Relaxed structures: Ag2Zn5Al

In Ag2Zn5Al, every Zn atom was replaced by Cu, Ga or In. Each began in the structure of Ag2Zn5Al, and the atoms and the lattice relaxed within its symmetry.

Ag2Cu5Al (I4/mmm), relaxed in PBEsol:
{"group": "I4/mmm", "cell": {"a": 5.316, "c": 7.413}, "sites": [["Ag", "4c", 0, 0.5, 0], ["Al", "2a", 0, 0, 0], ["Cu", "2b", 0, 0, 0.5], ["Cu", "8f", 0.25, 0.25, 0.25]]}

Ag2Cu5Al (I4/mmm), relaxed in r2SCAN+SOC:
{"group": "I4/mmm", "cell": {"a": 5.348, "c": 7.443}, "sites": [["Ag", "4c", 0, 0.5, 0], ["Al", "2a", 0, 0, 0], ["Cu", "2b", 0, 0, 0.5], ["Cu", "8f", 0.25, 0.25, 0.25]]}

Ag2Ga5Al (I4/mmm), relaxed in PBEsol:
{"group": "I4/mmm", "cell": {"a": 5.841, "c": 8.013}, "sites": [["Ag", "4c", 0, 0.5, 0], ["Al", "2a", 0, 0, 0], ["Ga", "2b", 0, 0, 0.5], ["Ga", "8f", 0.25, 0.25, 0.25]]}

Ag2Ga5Al (I4/mmm), relaxed in r2SCAN+SOC:
{"group": "I4/mmm", "cell": {"a": 5.854, "c": 8.079}, "sites": [["Ag", "4c", 0, 0.5, 0], ["Al", "2a", 0, 0, 0], ["Ga", "2b", 0, 0, 0.5], ["Ga", "8f", 0.25, 0.25, 0.25]]}

Ag2In5Al (I4/mmm), unstable to distortion according to a learned potential, relaxed in PBEsol:
{"group": "I4/mmm", "cell": {"a": 6.331, "c": 8.64}, "sites": [["Ag", "4c", 0, 0.5, 0], ["Al", "2a", 0, 0, 0], ["In", "2b", 0, 0, 0.5], ["In", "8f", 0.25, 0.25, 0.25]]}

Ag2In5Al (I4/mmm), unstable to distortion according to a learned potential, relaxed in r2SCAN+SOC:
{"group": "I4/mmm", "cell": {"a": 6.381, "c": 8.706}, "sites": [["Ag", "4c", 0, 0.5, 0], ["Al", "2a", 0, 0, 0], ["In", "2b", 0, 0, 0.5], ["In", "8f", 0.25, 0.25, 0.25]]}

Ag2Cu5Al (I4/mmm), held on the lattice of Ag2Zn5Al, relaxed in r2SCAN:
{"group": "I4/mmm", "cell": {"a": 5.544, "c": 7.865}, "sites": [["Ag", "4c", 0, 0.5, 0], ["Al", "2a", 0, 0, 0], ["Cu", "2b", 0, 0, 0.5], ["Cu", "8f", 0.25, 0.25, 0.25]]}

Ag2Cu5Al (I4/mmm), held on the lattice of Ag2Zn5Al, relaxed in PBEsol:
{"group": "I4/mmm", "cell": {"a": 5.507, "c": 7.845}, "sites": [["Ag", "4c", 0, 0.5, 0], ["Al", "2a", 0, 0, 0], ["Cu", "2b", 0, 0, 0.5], ["Cu", "8f", 0.25, 0.25, 0.25]]}

Ag2Cu5Al (I4/mmm), held on the lattice of Ag2Zn5Al, relaxed in r2SCAN+SOC:
{"group": "I4/mmm", "cell": {"a": 5.542, "c": 7.863}, "sites": [["Ag", "4c", 0, 0.5, 0], ["Al", "2a", 0, 0, 0], ["Cu", "2b", 0, 0, 0.5], ["Cu", "8f", 0.25, 0.25, 0.25]]}
